Relaxed structures: TaVC2

Films of TaVC2 with (10-10) faces were cut to different thicknesses. Each has the bulk's composition, and bare surfaces. Indices refer to the conventional cell of the ordered crystal (R-3m). On the cubic axes of the simpler crystal in which V and Ta aren't told apart, (10-10) is of the type {211}. The in-plane lattice was held at the bulk's, and all atoms relaxed.

The (10-10) surface of TaVC2 (R-3m), 3.5 Å film, relaxed in PBEsol:
16
Lattice="3.0491 0 0 0 14.7464 0 0 0 15.6408" pbc="T T F"
C 0 1.517 6.734
C 0 9.099 6.724
Ta 1.525 2.958 6.757
C 1.525 5.198 6.945
V 1.525 10.349 6.882
C 1.525 12.605 7.004
Ta 1.525 7.344 7.307
V 1.525 14.687 7.44
V 0 4.975 8.201
Ta 0 12.318 8.333
C 0 7.057 8.636
C 0 14.463 8.696
V 0 9.313 8.759
Ta 0 1.957 8.884
C 1.525 3.398 8.906
C 1.525 10.563 8.917

The (10-10) surface of TaVC2 (R-3m), 4.4 Å film, relaxed in PBEsol:
20
Lattice="3.0491 0 0 0 14.7464 0 0 0 16.5211" pbc="T T F"
V 1.525 9.398 6.235
C 1.525 13.915 6.423
Ta 0 12.614 6.845
C 1.525 4.98 6.969
C 0 8.365 6.974
Ta 1.525 2.843 7.227
C 1.525 11.006 7.319
C 0 1.434 7.68
V 0 4.888 8.148
V 1.525 0 8.261
Ta 1.525 7.373 8.261
V 0 9.859 8.373
C 0 13.313 8.841
C 1.525 3.74 9.202
Ta 1.525 11.903 9.295
C 0 6.382 9.547
C 1.525 9.766 9.552
Ta 0 2.132 9.676
C 1.525 0.832 10.098
V 1.525 5.348 10.286

The (10-10) surface of TaVC2 (R-3m), 5.3 Å film, relaxed in PBEsol:
24
Lattice="3.0491 0 0 0 14.7464 0 0 0 17.4014" pbc="T T F"
C 1.525 5.788 6.59
V 1.525 9.904 6.749
C 1.525 13.661 6.675
Ta 1.525 2.472 6.826
C 0 8.753 7.171
V 0 4.981 7.439
Ta 0 12.468 7.361
C 0 1.263 7.484
Ta 1.525 7.379 7.932
V 1.525 0.02 8.225
C 1.525 11.047 8.251
C 1.525 3.697 8.394
C 0 6.134 9.007
V 0 9.811 9.177
C 0 13.53 9.151
Ta 0 2.452 9.47
C 1.525 8.568 9.918
V 1.525 4.85 9.963
Ta 1.525 12.109 10.04
C 1.525 1.078 10.23
Ta 0 7.359 10.576
C 0 10.917 10.726
V 0 14.673 10.652
C 0 4.043 10.812
